Relaxed structures: MnPt4Ni5

One point defect at a time was put into MnPt4Ni5: Ni vacancy (next to 2 Mn, 4 Ni and 6 Pt); Ni vacancy (next to 4 Ni and 8 Pt); Pt vacancy. The perfect cell has 30 atoms. Its lattice was held, and the atoms relaxed.

MnPt4Ni5 (P4/m), spin-polarized, relaxed in PBEsol:
{"group": "P4/m", "cell": {"a": 5.908, "c": 3.603}, "sites": [["Mn", "1a", 0, 0, 0], ["Ni", "1d", 0.5, 0.5, 0.5], ["Ni", "4k", 0.0991, 0.7068, 0.5], ["Pt", "4j", 0.1965, 0.3926, 0]]}

A neutral Ni vacancy (next to 2 Mn, 4 Ni and 6 Pt) in MnPt4Ni5 (P4/m), 30-atom cell, spin-polarized, relaxed in PBEsol:
29
Lattice="5.9078 0 0 0 5.9078 0 0 0 10.8076" pbc="T T T"
Pt 3.565 1.157 0.03
Pt 1.164 2.296 0.038
Mn 0.031 0.009 0.059
Pt 2.311 4.765 0.052
Ni 5.282 1.756 1.801
Ni 2.953 2.974 1.801
Ni 0.587 4.104 1.801
Ni 4.215 5.32 1.801
Mn 0.031 0.009 3.543
Pt 3.565 1.157 3.572
Pt 1.164 2.296 3.564
Pt 4.749 3.587 3.609
Pt 2.311 4.765 3.551
Ni 1.74 0.587 5.384
Ni 5.324 1.721 5.386
Ni 2.944 2.957 5.392
Ni 0.589 4.191 5.391
Ni 4.167 5.33 5.39
Pt 3.588 1.168 7.205
Pt 1.154 2.318 7.205
Pt 4.75 3.592 7.205
Pt 2.322 4.748 7.205
Mn 0.003 5.904 7.205
Ni 1.74 0.587 9.026
Ni 5.324 1.721 9.024
Ni 2.944 2.957 9.018
Ni 0.589 4.191 9.019
Ni 4.167 5.33 9.02
Pt 4.749 3.587 10.801

A neutral Ni vacancy (next to 4 Ni and 8 Pt) in MnPt4Ni5 (P4/m), 30-atom cell, spin-polarized, relaxed in PBEsol:
{"group": "P4/m", "cell": {"a": 5.908, "c": 10.808}, "sites": [["Mn", "1b", 0, 0, 0.5], ["Mn", "2g", 0, 0, 0.1661], ["Ni", "2h", 0.5, 0.5, 0.3317], ["Ni", "4j", 0.0954, 0.7061, 0], ["Ni", "8l", 0.0992, 0.7058, 0.3318], ["Pt", "4k", 0.1965, 0.3915, 0.5], ["Pt", "8l", 0.1991, 0.3939, 0.1638]]}

A neutral Pt vacancy in MnPt4Ni5 (P4/m), 30-atom cell, spin-polarized, relaxed in PBEsol:
29
Lattice="5.9078 0 0 0 5.9078 0 0 0 10.8076" pbc="T T T"
Mn 0.017 0.053 0
Pt 3.544 1.188 0
Pt 4.793 3.543 0
Pt 2.296 4.718 0
Ni 1.734 0.617 1.765
Ni 5.345 1.761 1.765
Ni 2.927 2.952 1.763
Ni 0.592 4.145 1.765
Ni 4.168 5.316 1.774
Pt 3.588 1.16 3.583
Pt 1.158 2.313 3.574
Pt 4.748 3.586 3.588
Pt 2.32 4.742 3.586
Mn 0.002 5.9 3.57
Ni 1.742 0.587 5.404
Ni 5.326 1.723 5.404
Ni 2.946 2.957 5.404
Ni 0.581 4.17 5.404
Ni 4.182 5.327 5.404
Pt 3.588 1.16 7.225
Pt 1.158 2.313 7.234
Pt 4.748 3.586 7.219
Pt 2.32 4.742 7.221
Mn 0.002 5.9 7.237
Ni 1.734 0.617 9.042
Ni 5.345 1.761 9.042
Ni 2.927 2.952 9.044
Ni 0.592 4.145 9.042
Ni 4.168 5.316 9.033
